Relaxed structures: NiAgCu

In NiAgCu at 3 GPa, every Ag atom was replaced by In or Ir. Each began in the structure of NiAgCu, and the atoms and the lattice relaxed at 3 GPa within its symmetry.

NiAgCu (I4mm), at 3 GPa, relaxed in r2SCAN (VASP):
{"group": "I4mm", "cell": {"a": 2.717, "c": 10.388}, "sites": [["Ag", "2a", 0, 0, 0.9991], ["Cu", "2a", 0, 0, 0.6797], ["Ni", "2a", 0, 0, 0.3213]]}

NiAgCu (I4mm), at 3 GPa, relaxed in vdW-DF-C09 (SIESTA):
{"group": "I4mm", "cell": {"a": 2.727, "c": 10.162}, "sites": [["Ag", "2a", 0, 0, 0.9992], ["Cu", "2a", 0, 0, 0.6795], ["Ni", "2a", 0, 0, 0.3212]]}

NiInCu (I4mm), at 3 GPa, relaxed in r2SCAN (VASP):
{"group": "I4mm", "cell": {"a": 3.113, "c": 8.531}, "sites": [["Cu", "2a", 0, 0, 0.6804], ["In", "2a", 0, 0, 0.9972], ["Ni", "2a", 0, 0, 0.3224]]}

NiInCu (I4mm), at 3 GPa, relaxed in PBEsol (VASP):
{"group": "I4mm", "cell": {"a": 3.108, "c": 8.439}, "sites": [["Cu", "2a", 0, 0, 0.6797], ["In", "2a", 0, 0, 0.9974], ["Ni", "2a", 0, 0, 0.3229]]}

NiInCu (I4mm), at 3 GPa, relaxed in vdW-DF-C09 (SIESTA):
{"group": "I4mm", "cell": {"a": 3.088, "c": 8.543}, "sites": [["Cu", "2a", 0, 0, 0.6805], ["In", "2a", 0, 0, 0.9973], ["Ni", "2a", 0, 0, 0.3222]]}

NiIrCu (I4mm), at 3 GPa, relaxed in r2SCAN (VASP):
{"group": "I4mm", "cell": {"a": 2.626, "c": 10.527}, "sites": [["Cu", "2a", 0, 0, 0.673], ["Ir", "2a", 0, 0, 0.9948], ["Ni", "2a", 0, 0, 0.3321]]}

NiIrCu (I4mm), at 3 GPa, relaxed in PBEsol (VASP):
{"group": "I4mm", "cell": {"a": 2.611, "c": 10.517}, "sites": [["Cu", "2a", 0, 0, 0.6727], ["Ir", "2a", 0, 0, 0.9951], ["Ni", "2a", 0, 0, 0.3321]]}

NiIrCu (I4mm), at 3 GPa, relaxed in vdW-DF-C09 (SIESTA):
{"group": "I4mm", "cell": {"a": 2.622, "c": 10.454}, "sites": [["Cu", "2a", 0, 0, 0.6734], ["Ir", "2a", 0, 0, 0.995], ["Ni", "2a", 0, 0, 0.3315]]}
